Relaxed structures: Si2CGe

In Si2CGe, every Si atom was replaced by Sn or Pb. Each began in the structure of Si2CGe, and the atoms and the lattice relaxed within its symmetry.

Si2CGe (P3m1), relaxed in LAK (VASP):
{"group": "P3m1", "cell": {"a": 3.512, "c": 11.804}, "sites": [["C", "1a", 0, 0, 0.2677], ["C", "1b", "1/3", "2/3", 0.4763], ["Ge", "1b", "1/3", "2/3", 0.0161], ["Ge", "1c", "2/3", "1/3", 0.7279], ["Si", "1a", 0, 0, 0.1052], ["Si", "1b", "1/3", "2/3", 0.316], ["Si", "1b", "1/3", "2/3", 0.8149], ["Si", "1c", "2/3", "1/3", 0.524]]}

Si2CGe (P3m1), relaxed in rev-vdW-DF2 (CP2K):
{"group": "P3m1", "cell": {"a": 3.494, "c": 11.805}, "sites": [["C", "1a", 0, 0, 0.2688], ["C", "1b", "1/3", "2/3", 0.4766], ["Ge", "1b", "1/3", "2/3", 0.0161], ["Ge", "1c", "2/3", "1/3", 0.7263], ["Si", "1a", 0, 0, 0.1064], ["Si", "1b", "1/3", "2/3", 0.3158], ["Si", "1b", "1/3", "2/3", 0.8153], ["Si", "1c", "2/3", "1/3", 0.5227]]}

Sn2CGe (P3m1), relaxed in PBEsol (VASP):
{"group": "P3m1", "cell": {"a": 3.908, "c": 13.14}, "sites": [["C", "1a", 0, 0, 0.2679], ["C", "1b", "1/3", "2/3", 0.4812], ["Ge", "1b", "1/3", "2/3", 0.0126], ["Ge", "1c", "2/3", "1/3", 0.7287], ["Sn", "1a", 0, 0, 0.1007], ["Sn", "1b", "1/3", "2/3", 0.314], ["Sn", "1b", "1/3", "2/3", 0.8156], ["Sn", "1c", "2/3", "1/3", 0.5272]]}

Sn2CGe (P3m1), relaxed in LAK (VASP):
{"group": "P3m1", "cell": {"a": 4.002, "c": 13.343}, "sites": [["C", "1a", 0, 0, 0.2664], ["C", "1b", "1/3", "2/3", 0.4805], ["Ge", "1b", "1/3", "2/3", 0.0135], ["Ge", "1c", "2/3", "1/3", 0.7311], ["Sn", "1a", 0, 0, 0.0987], ["Sn", "1b", "1/3", "2/3", 0.3144], ["Sn", "1b", "1/3", "2/3", 0.8147], ["Sn", "1c", "2/3", "1/3", 0.5287]]}

Sn2CGe (P3m1), relaxed in rev-vdW-DF2 (CP2K):
{"group": "P3m1", "cell": {"a": 4.0, "c": 13.359}, "sites": [["C", "1a", 0, 0, 0.2665], ["C", "1b", "1/3", "2/3", 0.4814], ["Ge", "1b", "1/3", "2/3", 0.0129], ["Ge", "1c", "2/3", "1/3", 0.7309], ["Sn", "1a", 0, 0, 0.0983], ["Sn", "1b", "1/3", "2/3", 0.3144], ["Sn", "1b", "1/3", "2/3", 0.8147], ["Sn", "1c", "2/3", "1/3", 0.529]]}

Pb2CGe (P3m1), unstable to distortion according to a learned potential, relaxed in PBEsol (VASP):
{"group": "P3m1", "cell": {"a": 4.038, "c": 13.905}, "sites": [["C", "1a", 0, 0, 0.2679], ["C", "1b", "1/3", "2/3", 0.4803], ["Ge", "1b", "1/3", "2/3", 0.0112], ["Ge", "1c", "2/3", "1/3", 0.7269], ["Pb", "1a", 0, 0, 0.1034], ["Pb", "1b", "1/3", "2/3", 0.3148], ["Pb", "1b", "1/3", "2/3", 0.8178], ["Pb", "1c", "2/3", "1/3", 0.5256]]}

Pb2CGe (P3m1), unstable to distortion according to a learned potential, relaxed in LAK (VASP):
{"group": "P3m1", "cell": {"a": 4.212, "c": 14.044}, "sites": [["C", "1a", 0, 0, 0.2661], ["C", "1b", "1/3", "2/3", 0.4819], ["Ge", "1b", "1/3", "2/3", 0.0118], ["Ge", "1c", "2/3", "1/3", 0.7322], ["Pb", "1a", 0, 0, 0.0982], ["Pb", "1b", "1/3", "2/3", 0.3141], ["Pb", "1b", "1/3", "2/3", 0.8154], ["Pb", "1c", "2/3", "1/3", 0.5284]]}

Pb2CGe (P3m1), unstable to distortion according to a learned potential, relaxed in rev-vdW-DF2 (CP2K):
{"group": "P3m1", "cell": {"a": 4.163, "c": 14.155}, "sites": [["C", "1a", 0, 0, 0.2671], ["C", "1b", "1/3", "2/3", 0.4811], ["Ge", "1b", "1/3", "2/3", 0.0112], ["Ge", "1c", "2/3", "1/3", 0.7295], ["Pb", "1a", 0, 0, 0.1004], ["Pb", "1b", "1/3", "2/3", 0.3146], ["Pb", "1b", "1/3", "2/3", 0.8167], ["Pb", "1c", "2/3", "1/3", 0.5274]]}
